Relaxed structures: CaTiO3

A uniaxial stress strained CaTiO3 along [001]. Positive strain is tensile. The atoms and the rest of the lattice relaxed, so that the only stress is the imposed one.

CaTiO3 (Pnma), -1% uniaxial strain along [001], relaxed in PBEsol (Quantum ESPRESSO):
{"group": "Pnma", "cell": {"a": 5.45, "b": 7.601, "c": 5.277}, "sites": [["Ca", "4c", 0.047, 0.75, 0.9893], ["O", "4c", 0.0205, 0.25, 0.5786], ["O", "8d", 0.2078, 0.0415, 0.2064], ["Ti", "4b", 0, 0, 0.5]]}

CaTiO3 (Pnma), -0.5% uniaxial strain along [001], relaxed in PBEsol (Quantum ESPRESSO):
{"group": "Pnma", "cell": {"a": 5.441, "b": 7.593, "c": 5.304}, "sites": [["Ca", "4c", 0.0455, 0.75, 0.9899], ["O", "4c", 0.0203, 0.25, 0.5789], ["O", "8d", 0.2085, 0.0416, 0.2076], ["Ti", "4b", 0, 0, 0.5]]}

CaTiO3 (Pnma), +0.5% uniaxial strain along [001], relaxed in PBEsol (Quantum ESPRESSO):
{"group": "Pnma", "cell": {"a": 5.422, "b": 7.576, "c": 5.357}, "sites": [["Ca", "4c", 0.0425, 0.75, 0.9911], ["O", "4c", 0.0198, 0.25, 0.5795], ["O", "8d", 0.2101, 0.0417, 0.2099], ["Ti", "4b", 0, 0, 0.5]]}

CaTiO3 (Pnma), +1% uniaxial strain along [001], relaxed in PBEsol (Quantum ESPRESSO):
{"group": "Pnma", "cell": {"a": 5.413, "b": 7.568, "c": 5.384}, "sites": [["Ca", "4c", 0.0409, 0.75, 0.9917], ["O", "4c", 0.0195, 0.25, 0.5797], ["O", "8d", 0.2109, 0.0418, 0.2109], ["Ti", "4b", 0, 0, 0.5]]}

CaTiO3 (Pnma), +1% uniaxial strain along [001], other dimensions held, relaxed in PBEsol (Quantum ESPRESSO):
{"group": "Pnma", "cell": {"a": 5.431, "b": 7.584, "c": 5.384}, "sites": [["Ca", "4c", 0.0415, 0.75, 0.9914], ["O", "4c", 0.0196, 0.25, 0.5792], ["O", "8d", 0.211, 0.0416, 0.2109], ["Ti", "4b", 0, 0, 0.5]]}
